Crystal record: In2Ga4AsN5 (Cm)

This crystal was modelled from InGa2N3 (Cmc21; itself made from GaN by substitution) by replacing 16.7% of the N by As in an ordered pattern.

Method
We optimised the atoms and lattice with plane-wave PBE in VASP, keeping the symmetry. For comparison we relaxed it with the machine-learned potential PET-OMat-S.

Computing times, on virtual CPUs of a shared server
Method | k-points | One run
PBE (VASP) | 10×6×10 | 3.5 min on 12 CPUs
PET-OMat-S | n/a | under 1 s on 1 CPU
One run is the wall time to compute the 12-atom cell from scratch, at fixed geometry with those k-points, plus any analysis of its bands, orbitals and charges, which differs between methods.

The density of states is a broadened average over interpolated bands, and can be 20% or more from the value at the Fermi level itself.

Properties
Property | PBE | PET-OMat-S
Formation energy (eV/atom) | −0.102 | −0.149
Volume per atom (Å³) | 14.88 | 14.84
Bulk modulus (GPa) | n/a | 117
Density of states within 0.4 eV of E_F (states/eV per atom) | 0.06 | n/a

It has no band gap in PBE.

Stability
At 0 K, PET-OMat-S finds no imaginary vibration in a supercell of 24 atoms. Its PBE energy of mixing from InGa2N3 and InGa2As3 in the Cmc21 structure is +141 meV/atom.

Structure
The crystal is monoclinic (Cm). Its primitive cell in POSCAR format:
In2Ga4AsN5
1.0
3.4385 0 0
0 0.0054 5.7008
1.7193 -9.1066 -0.0088
As N Ga In
1 5 4 2
Direct
0.4467 0.1501 0.1065
0.8928 0.6435 0.2144
0.1087 0.1297 0.7825
0.5609 0.6323 0.8783
0.7775 0.1014 0.445
0.2135 0.5965 0.573
0.4498 0.5724 0.1005
0.8756 0.9804 0.2487
0.109 0.4906 0.7821
0.5679 0.9887 0.8641
0.7793 0.484 0.4414
0.2182 0.9804 0.5635